Relaxed structures: FeCr2S4

One point defect at a time was put into FeCr2S4: S vacancy; Fe vacancy. The perfect cell has 28 atoms. Its lattice was held, and the atoms relaxed.

FeCr2S4 (Fd-3m), spin-polarized, relaxed in PBE (VASP):
{"group": "Fd-3m", "origin": 2, "cell": {"a": 9.895}, "sites": [["Cr", "16c", 0, 0, 0], ["Fe", "8b", 0.125, 0.125, 0.625], ["S", "32e", 0.008, 0.008, 0.242]]}

A neutral Fe vacancy in FeCr2S4 (Fd-3m), 28-atom cell, spin-polarized, relaxed in PBE (VASP):
{"group": "P-4m2", "cell": {"a": 6.997, "c": 9.895}, "sites": [["Cr", "4j", 0, 0.2584, 0.3741], ["Cr", "4k", 0.2492, 0.5, 0.1285], ["Fe", "1a", 0, 0, 0], ["Fe", "2g", 0, 0.5, 0.7466], ["S", "4j", 0, 0.235, 0.616], ["S", "4j", 0, 0.2662, 0.1323], ["S", "4k", 0.2318, 0.5, 0.365], ["S", "4k", 0.2662, 0.5, 0.8816]]}
